Relaxed structures: CuHfP2

Films of CuHfP2 were cut with (100) or (101) faces. Each has the bulk's composition, and bare surfaces. Indices refer to the conventional cell of the ordered crystal (P4/nmm). The in-plane lattice was held at the bulk's, and all atoms relaxed.

CuHfP2 (P4/nmm), relaxed in PBEsol (our DFT code):
{"group": "P4/nmm", "origin": 2, "cell": {"a": 3.548, "c": 9.153}, "sites": [["Cu", "2a", 0.25, 0.75, 0], ["Hf", "2c", 0.25, 0.25, 0.7178], ["P", "2b", 0.25, 0.75, 0.5], ["P", "2c", 0.25, 0.25, 0.177]]}

CuHfP2 (P4/nmm), relaxed in r2SCAN+SOC (our DFT code):
{"group": "P4/nmm", "origin": 2, "cell": {"a": 3.568, "c": 9.281}, "sites": [["Cu", "2a", 0.25, 0.75, 0], ["Hf", "2c", 0.25, 0.25, 0.7152], ["P", "2b", 0.25, 0.75, 0.5], ["P", "2c", 0.25, 0.25, 0.1757]]}

CuHfP2 (P4/nmm), relaxed in WC (SIESTA):
{"group": "P4/nmm", "origin": 2, "cell": {"a": 3.56, "c": 9.185}, "sites": [["Cu", "2a", 0.25, 0.75, 0], ["Hf", "2c", 0.25, 0.25, 0.7173], ["P", "2b", 0.25, 0.75, 0.5], ["P", "2c", 0.25, 0.25, 0.1788]]}

The (100) surface of CuHfP2 (P4/nmm), 10.6 Å film, relaxed in r2SCAN (our DFT code):
24
Lattice="3.569 0 0 0 9.2831 0 0 0 21.8692" pbc="T T F"
P 0 4.455 6.355
P 1.785 7.891 6.386
Cu 0 0.064 6.56
Hf 1.785 2.578 6.784
Hf 0 6.732 7.998
P 1.785 4.649 8.217
Cu 1.785 9.242 8.332
P 0 1.603 8.379
P 0 4.687 9.906
P 1.785 7.61 9.989
Hf 1.785 2.673 10.132
Cu 0 9.255 10.089
Hf 0 6.61 11.737
Cu 1.785 0.028 11.78
P 0 1.673 11.881
P 1.785 4.596 11.963
Cu 0 0.041 13.537
P 1.785 7.68 13.491
P 0 4.634 13.652
Hf 1.785 2.551 13.872
Hf 0 6.705 15.085
Cu 1.785 9.219 15.309
P 0 1.392 15.483
P 1.785 4.828 15.514

The (100) surface of CuHfP2 (P4/nmm), 10.6 Å film, relaxed in PBEsol (our DFT code):
24
Lattice="3.5476 0 0 0 9.1528 0 0 0 21.8692" pbc="T T F"
P 0 4.418 6.42
P 1.774 7.788 6.404
Cu 0 0.08 6.554
Hf 1.774 2.509 6.786
Hf 0 6.662 8.052
P 1.774 4.589 8.219
Cu 1.774 9.125 8.344
P 0 1.6 8.393
P 0 4.621 9.927
P 1.774 7.49 9.993
Hf 1.774 2.618 10.121
Cu 0 9.123 10.091
Hf 0 6.535 11.748
Cu 1.774 0.03 11.778
P 0 1.663 11.876
P 1.774 4.532 11.943
Cu 0 0.028 13.525
P 1.774 7.553 13.476
P 0 4.564 13.65
Hf 1.774 2.491 13.817
Hf 0 6.644 15.083
Cu 1.774 9.072 15.315
P 1.774 4.735 15.45
P 0 1.365 15.465

The (100) surface of CuHfP2 (P4/nmm), 10.6 Å film, relaxed in r2SCAN+SOC (our DFT code):
24
Lattice="3.5677 0 0 0 9.2809 0 0 0 21.8692" pbc="T T F"
P 0 4.454 6.357
P 1.784 7.883 6.39
Cu 0 0.061 6.563
Hf 1.784 2.581 6.787
Hf 0 6.73 8.002
P 1.784 4.649 8.221
Cu 1.784 9.237 8.333
P 0 1.604 8.378
P 0 4.687 9.907
P 1.784 7.607 9.991
Hf 1.784 2.672 10.132
Cu 0 9.256 10.089
Hf 0 6.609 11.737
Cu 1.784 0.025 11.78
P 0 1.674 11.878
P 1.784 4.594 11.962
Cu 0 0.044 13.536
P 1.784 7.677 13.491
P 0 4.632 13.648
Hf 1.784 2.551 13.867
Hf 0 6.7 15.082
Cu 1.784 9.22 15.306
P 0 1.398 15.479
P 1.784 4.827 15.512

The (100) surface of CuHfP2 (P4/nmm), 10.6 Å film, relaxed in WC (SIESTA):
24
Lattice="3.5604 0 0 0 9.1839 0 0 0 21.8692" pbc="T T F"
P 0 4.427 6.373
P 1.78 7.783 6.377
Cu 0 0.088 6.548
Hf 1.78 2.527 6.777
Hf 0 6.677 8.031
P 1.78 4.608 8.205
Cu 1.78 9.146 8.343
P 0 1.62 8.392
P 0 4.639 9.92
P 1.78 7.489 9.992
Hf 1.78 2.634 10.119
Cu 0 9.143 10.094
Cu 1.78 0.041 11.776
Hf 0 6.55 11.75
P 0 1.695 11.878
P 1.78 4.545 11.949
Cu 0 0.038 13.526
P 1.78 7.564 13.477
P 0 4.576 13.664
Hf 1.78 2.507 13.838
Hf 0 6.657 15.092
Cu 1.78 9.096 15.321
P 0 1.401 15.492
P 1.78 4.757 15.496

The (101) surface of CuHfP2 (P4/nmm), 9.9 Å film, relaxed in r2SCAN (our DFT code):
24
Lattice="9.9455 0 0 0 3.569 0 0 0 22.4409" pbc="T T F"
P 7.927 0 6.587
P 4.261 0 7.007
Cu 9.303 1.785 7.186
Hf 6.341 1.785 7.802
Hf 1.786 0 8.146
P 3.757 1.785 8.526
Cu 8.677 0 8.832
P 0.248 1.785 9.36
P 6.471 0 9.805
P 3.026 0 10.35
Cu 8 1.785 10.414
Hf 4.877 1.785 11.053
Hf 0.522 0 11.388
Cu 7.345 0 12.027
P 2.373 1.785 12.091
P 8.874 1.785 12.636
P 5.151 0 13.081
Cu 6.668 1.785 13.609
P 1.642 0 13.915
Hf 3.613 1.785 14.295
Hf 9.004 0 14.639
Cu 6.041 0 15.255
P 1.138 1.785 15.434
P 7.418 1.785 15.854

The (101) surface of CuHfP2 (P4/nmm), 9.9 Å film, relaxed in PBEsol (our DFT code):
24
Lattice="9.8163 0 0 0 3.5476 0 0 0 22.4409" pbc="T T F"
P 7.88 0 6.592
P 4.255 0 7.06
Cu 9.239 1.774 7.191
Hf 6.276 1.774 7.838
Hf 1.75 0 8.145
P 3.704 1.774 8.587
Cu 8.574 0 8.84
P 0.263 1.774 9.375
P 6.381 0 9.805
P 2.987 0 10.361
Cu 7.901 1.774 10.419
Hf 4.84 1.774 11.071
Hf 0.489 0 11.37
Cu 7.245 0 12.021
P 2.342 1.774 12.08
P 8.765 1.774 12.636
P 5.066 0 13.066
Cu 6.571 1.774 13.601
P 1.625 0 13.854
Hf 3.579 1.774 14.296
Hf 8.869 0 14.603
Cu 5.907 0 15.25
P 1.074 1.774 15.381
P 7.266 1.774 15.849

The (101) surface of CuHfP2 (P4/nmm), 9.9 Å film, relaxed in r2SCAN+SOC (our DFT code):
24
Lattice="9.943 0 0 0 3.5677 0 0 0 22.4409" pbc="T T F"
P 7.921 0 6.587
P 4.259 0 7.008
Cu 9.299 1.784 7.186
Hf 6.336 1.784 7.803
Hf 1.785 0 8.148
P 3.754 1.784 8.529
Cu 8.673 0 8.832
P 0.248 1.784 9.359
P 6.467 0 9.806
P 3.025 0 10.351
Cu 7.997 1.784 10.414
Hf 4.876 1.784 11.054
Hf 0.522 0 11.387
Cu 7.344 0 12.027
P 2.373 1.784 12.09
P 8.873 1.784 12.635
P 5.15 0 13.081
Cu 6.668 1.784 13.609
P 1.644 0 13.912
Hf 3.613 1.784 14.293
Hf 9.005 0 14.638
Cu 6.042 0 15.255
P 1.139 1.784 15.433
P 7.42 1.784 15.854

The (101) surface of CuHfP2 (P4/nmm), 9.9 Å film, relaxed in WC (SIESTA):
24
Lattice="9.85 0 0 0 3.5604 0 0 0 22.4409" pbc="T T F"
P 7.868 0 6.564
P 4.259 0 7.014
Cu 9.27 1.78 7.182
Hf 6.292 1.78 7.822
Hf 1.764 0 8.143
P 3.718 1.78 8.565
Cu 8.594 0 8.838
P 0.277 1.78 9.378
P 6.38 0 9.793
P 3 0 10.357
Cu 7.922 1.78 10.419
Hf 4.852 1.78 11.067
Hf 0.496 0 11.374
Cu 7.276 0 12.022
P 2.347 1.78 12.084
P 8.818 1.78 12.648
P 5.07 0 13.063
Cu 6.603 1.78 13.603
P 1.629 0 13.876
Hf 3.583 1.78 14.298
Hf 8.905 0 14.619
Cu 5.927 0 15.259
P 1.088 1.78 15.427
P 7.329 1.78 15.877
